Relaxed structures: InN

Shear strain was applied to InN between [0001] and [1-100]. The strain is the decrease of the right angle between them, in hundredths of a radian. Only the atoms relaxed in the strained cells.

InN (P63mc), +1.2% shear strain between [0001] and [1-100], relaxed in PBEsol (VASP):
{"group": "Cm", "cell": {"a": 6.13, "b": 3.539, "c": 5.716, "beta": 90.69}, "sites": [["In", "2a", 0.1672, 0.5, 0.0005], ["In", "2a", 0.3339, 0, 0.5006], ["N", "2a", 0.1661, 0.5, 0.3795], ["N", "2a", 0.3328, 0, 0.8795]]}

InN (P63mc), +2.4% shear strain between [0001] and [1-100], relaxed in PBEsol (VASP):
{"group": "Cm", "cell": {"a": 6.13, "b": 3.539, "c": 5.716, "beta": 91.38}, "sites": [["In", "2a", 0.1678, 0.5, 0.0006], ["In", "2a", 0.3344, 0, 0.5006], ["N", "2a", 0.1656, 0.5, 0.3794], ["N", "2a", 0.3322, 0, 0.8794]]}

InN (P63mc), +3.6% shear strain between [0001] and [1-100], relaxed in PBEsol (VASP):
{"group": "Cm", "cell": {"a": 6.13, "b": 3.539, "c": 5.717, "beta": 92.06}, "sites": [["In", "2a", 0.1683, 0.5, 0.0006], ["In", "2a", 0.335, 0, 0.5006], ["N", "2a", 0.1651, 0.5, 0.3794], ["N", "2a", 0.3316, 0, 0.8794]]}
